Relaxed structures: Pb2CdS3

Films of Pb2CdS3 with (001) faces were cut to different thicknesses. Each has the bulk's composition, and bare surfaces. The in-plane lattice was held at the bulk's, and all atoms relaxed.

The (001) surface of Pb2CdS3 (Cmcm), 5.8 Å film, relaxed in HSE06:
12
Lattice="9.0351 0.0085 0 -1.9232 5.5642 0 0 0 15.9151" pbc="T T F"
S 7.138 2.467 6.262
Pb 5.974 5.179 6.268
Pb 3.982 1.376 6.502
S 2.784 4.077 6.763
S 1.399 0.484 6.965
Cd 0.387 3.248 7.082
Cd 6.725 2.325 8.833
S 5.712 5.089 8.95
S 4.328 1.496 9.152
Pb 3.13 4.196 9.413
Pb 1.138 0.393 9.647
S -0.026 3.106 9.653

The (001) surface of Pb2CdS3 (Cmcm), 5.8 Å film, relaxed in PBEsol:
12
Lattice="8.9374 0.013 0 -1.8995 5.4957 0 0 0 15.9151" pbc="T T F"
S 7.014 2.424 6.298
Pb 5.824 5.089 6.344
Pb 3.978 1.375 6.496
S 2.781 4.037 6.752
S 1.376 0.475 6.882
Cd 0.381 3.208 7.051
Cd 6.657 2.301 8.864
S 5.662 5.033 9.033
S 4.257 1.471 9.164
Pb 3.06 4.134 9.419
Pb 1.213 0.419 9.571
S 0.024 3.085 9.617

The (001) surface of Pb2CdS3 (Cmcm), 5.8 Å film, relaxed in r2SCAN:
12
Lattice="9.0462 0.0136 0 -1.9224 5.5618 0 0 0 15.9151" pbc="T T F"
S 7.138 2.467 6.268
Pb 5.96 5.173 6.28
Pb 3.996 1.381 6.484
S 2.795 4.079 6.771
S 1.399 0.483 6.941
Cd 0.388 3.247 7.07
Cd 6.736 2.328 8.845
S 5.725 5.092 8.974
S 4.328 1.496 9.145
Pb 3.128 4.194 9.431
Pb 1.164 0.402 9.635
S -0.014 3.108 9.647

The (001) surface of Pb2CdS3 (Cmcm), 8.7 Å film, relaxed in HSE06:
18
Lattice="9.0351 0.0085 0 -1.9232 5.5642 0 0 0 18.8302" pbc="T T F"
S 1.326 0.458 6.482
Pb 3.938 1.361 6.543
S 2.751 4.065 6.471
Pb 5.865 5.142 6.6
S 6.969 2.409 6.783
Cd 0.366 3.241 6.751
Pb 1.352 0.467 9.415
S 4.219 1.458 9.415
Cd 6.799 2.35 9.415
S 0.319 3.225 9.415
Pb 3.013 4.156 9.415
S 5.788 5.115 9.415
S 6.969 2.409 12.047
Cd 0.366 3.241 12.079
Pb 5.865 5.142 12.23
S 1.326 0.458 12.348
Pb 3.938 1.361 12.287
S 2.751 4.065 12.359

The (001) surface of Pb2CdS3 (Cmcm), 8.7 Å film, relaxed in PBEsol:
18
Lattice="8.9374 0.013 0 -1.8995 5.4957 0 0 0 18.8302" pbc="T T F"
S 1.311 0.453 6.502
S 2.752 4.027 6.492
Pb 3.929 1.358 6.568
Pb 5.767 5.069 6.618
S 6.876 2.377 6.803
Cd 0.369 3.204 6.777
Pb 1.35 0.466 9.415
S 4.182 1.445 9.415
Cd 6.722 2.324 9.415
S 0.295 3.178 9.415
Pb 2.986 4.108 9.415
S 5.711 5.05 9.415
S 6.876 2.377 12.027
Cd 0.369 3.204 12.054
Pb 5.767 5.069 12.212
S 1.311 0.453 12.328
Pb 3.929 1.358 12.262
S 2.752 4.027 12.338

The (001) surface of Pb2CdS3 (Cmcm), 8.7 Å film, relaxed in r2SCAN:
18
Lattice="9.0462 0.0136 0 -1.9224 5.5618 0 0 0 18.8302" pbc="T T F"
S 1.326 0.458 6.479
Pb 3.954 1.366 6.536
S 2.758 4.066 6.471
Pb 5.865 5.14 6.592
S 6.972 2.41 6.779
Cd 0.365 3.239 6.752
Pb 1.361 0.47 9.415
S 4.235 1.464 9.415
Cd 6.811 2.354 9.415
S 0.317 3.223 9.415
Pb 3.024 4.158 9.415
S 5.798 5.117 9.415
S 6.972 2.41 12.051
Cd 0.365 3.239 12.078
Pb 5.865 5.14 12.238
Pb 3.954 1.366 12.294
S 1.326 0.458 12.351
S 2.758 4.066 12.36

The (001) surface of Pb2CdS3 (Cmcm), 11.7 Å film, relaxed in HSE06:
24
Lattice="9.0351 0.0085 0 -1.9232 5.5642 0 0 0 21.7453" pbc="T T F"
Pb 4.13 1.427 6.4
Pb 6.053 5.207 6.415
S 2.858 4.102 6.607
S 1.515 0.524 6.687
S 7.176 2.48 6.654
Cd 0.494 3.285 6.944
S 4.341 1.501 9.07
S 5.895 5.152 9.104
Cd 6.866 2.373 9.285
Pb 3.182 4.214 9.309
Pb 1.435 0.496 9.458
S 0.35 3.235 9.691
S 6.762 2.337 12.054
Pb 5.677 5.077 12.288
Pb 3.93 1.358 12.436
Cd 0.246 3.2 12.461
S 1.217 0.421 12.641
S 2.771 4.072 12.676
Cd 6.618 2.287 14.801
S 4.254 1.47 15.139
S -0.064 3.092 15.092
S 5.597 5.049 15.058
Pb 1.059 0.366 15.33
Pb 2.982 4.145 15.345

The (001) surface of Pb2CdS3 (Cmcm), 11.7 Å film, relaxed in PBEsol:
24
Lattice="8.9374 0.013 0 -1.8995 5.4957 0 0 0 21.7453" pbc="T T F"
Pb 4.085 1.412 6.463
Pb 5.914 5.12 6.494
S 2.831 4.055 6.644
S 1.467 0.507 6.683
S 7.048 2.436 6.738
Cd 0.474 3.24 6.978
S 4.263 1.474 9.153
S 5.801 5.081 9.192
Cd 6.769 2.34 9.342
Pb 3.116 4.153 9.379
Pb 1.419 0.49 9.47
S 0.33 3.19 9.699
S 6.708 2.318 12.047
Pb 5.619 5.018 12.276
Pb 3.922 1.356 12.366
Cd 0.269 3.169 12.403
S 1.237 0.427 12.554
S 2.775 4.035 12.592
Cd 6.564 2.269 14.767
S -0.01 3.073 15.008
S 4.207 1.454 15.101
S 5.571 5.002 15.063
Pb 1.123 0.388 15.251
Pb 2.952 4.097 15.282

The (001) surface of Pb2CdS3 (Cmcm), 11.7 Å film, relaxed in r2SCAN:
24
Lattice="9.0462 0.0136 0 -1.9224 5.5618 0 0 0 21.7453" pbc="T T F"
Pb 4.14 1.431 6.387
Pb 6.051 5.204 6.416
S 2.867 4.104 6.621
S 1.514 0.523 6.679
S 7.184 2.483 6.668
Cd 0.498 3.285 6.951
S 4.35 1.503 9.065
S 5.909 5.155 9.115
Cd 6.877 2.377 9.299
Pb 3.191 4.216 9.334
Pb 1.448 0.501 9.463
S 0.359 3.237 9.699
S 6.765 2.338 12.046
Pb 5.675 5.075 12.282
Pb 3.933 1.359 12.412
Cd 0.247 3.199 12.446
S 1.215 0.42 12.63
S 2.774 4.072 12.68
Cd 6.626 2.29 14.794
S 4.257 1.471 15.125
S -0.06 3.092 15.077
S 5.61 5.052 15.066
Pb 1.073 0.371 15.329
Pb 2.984 4.144 15.358
